Relaxed structures: Mg2HgZn2Te5

Films of Mg2HgZn2Te5 with (11-20) faces were cut to different thicknesses. Each has the bulk's composition, and bare surfaces. Indices refer to the conventional cell of the ordered crystal (R3m). The in-plane lattice was held at the bulk's, and all atoms relaxed.

The (11-20) surface of Mg2HgZn2Te5 (R3m), 4.5 Å film, relaxed in PBE (VASP):
20
Lattice="18.7533 0 0 -1.0916 7.7601 0 0 0 15.2622" pbc="T T F"
Te 5.811 7.049 6.116
Te 17.87 1.064 6.237
Te 10.171 2.654 6.22
Te 2.266 4.044 6.397
Te 13.331 5.634 6.415
Mg 9.247 0.264 7.272
Zn 1.438 1.707 7.286
Zn 12.486 3.284 7.278
Hg 4.849 4.663 7.347
Mg 15.801 6.496 7.363
Hg 5.395 0.783 7.915
Mg 16.347 2.616 7.899
Mg 8.701 4.145 7.99
Zn 0.892 5.587 7.976
Zn 11.94 7.164 7.984
Te 13.877 1.754 8.847
Te 2.812 0.164 8.866
Te 17.324 4.944 9.025
Te 9.625 6.534 9.042
Te 6.357 3.169 9.146

The (11-20) surface of Mg2HgZn2Te5 (R3m), 6.8 Å film, relaxed in PBE (VASP):
30
Lattice="18.7533 0 0 -1.0916 7.7601 0 0 0 17.5244" pbc="T T F"
Te 5.564 7.398 6.165
Te 17.736 1.173 6.311
Te 10.084 2.766 6.292
Te 2.036 4.15 6.441
Te 13.167 5.79 6.438
Mg 9.28 0.196 6.874
Hg 4.705 4.823 6.904
Mg 15.819 6.387 6.928
Zn 1.426 1.672 7.112
Zn 12.51 3.324 7.069
Te 2.849 0.175 8.762
Hg 5.873 0.51 8.762
Te 13.881 1.794 8.762
Mg 16.726 2.142 8.762
Te 6.301 3.376 8.762
Mg 9.116 3.731 8.762
Te 17.267 4.911 8.762
Zn 1.217 5.238 8.762
Te 9.603 6.514 8.762
Zn 12.32 6.832 8.762
Zn 1.426 1.672 10.412
Zn 12.51 3.324 10.456
Hg 4.705 4.823 10.62
Mg 15.819 6.387 10.596
Mg 9.28 0.196 10.651
Te 2.036 4.15 11.083
Te 13.167 5.79 11.087
Te 17.736 1.173 11.213
Te 10.084 2.766 11.233
Te 5.564 7.398 11.359

The (11-20) surface of Mg2HgZn2Te5 (R3m), 9.0 Å film, relaxed in PBE (VASP):
40
Lattice="18.7533 0 0 -1.0916 7.7601 0 0 0 19.7866" pbc="T T F"
Te 5.615 7.312 6.019
Te 17.735 1.161 6.223
Te 10.095 2.74 6.207
Te 2.047 4.183 6.464
Te 13.179 5.778 6.471
Mg 9.215 0.25 7.016
Hg 4.713 4.845 7.053
Mg 15.781 6.462 7.126
Zn 1.354 1.738 7.171
Zn 12.458 3.336 7.152
Hg 5.596 0.705 8.332
Mg 16.642 2.23 8.549
Mg 9.023 3.794 8.548
Zn 1.189 5.301 8.711
Zn 12.247 6.901 8.687
Te 2.76 0.241 8.818
Te 13.832 1.837 8.834
Te 6.241 3.415 8.922
Te 17.252 4.952 8.902
Te 9.567 6.541 8.859
Te 17.797 1.071 10.885
Te 10.113 2.661 10.928
Te 5.695 7.295 10.865
Te 2.214 4.121 10.968
Te 13.286 5.717 10.953
Zn 1.735 1.421 11.076
Zn 12.792 3.02 11.1
Mg 16.096 6.11 11.237
Mg 8.477 7.674 11.239
Hg 5.05 4.585 11.455
Zn 0.808 5.618 12.616
Zn 11.912 7.216 12.635
Hg 5.259 0.965 12.734
Mg 16.326 2.582 12.661
Mg 8.669 4.13 12.771
Te 2.593 0.303 13.323
Te 13.725 1.898 13.316
Te 17.189 5.041 13.564
Te 9.549 6.62 13.58
Te 6.161 3.431 13.767
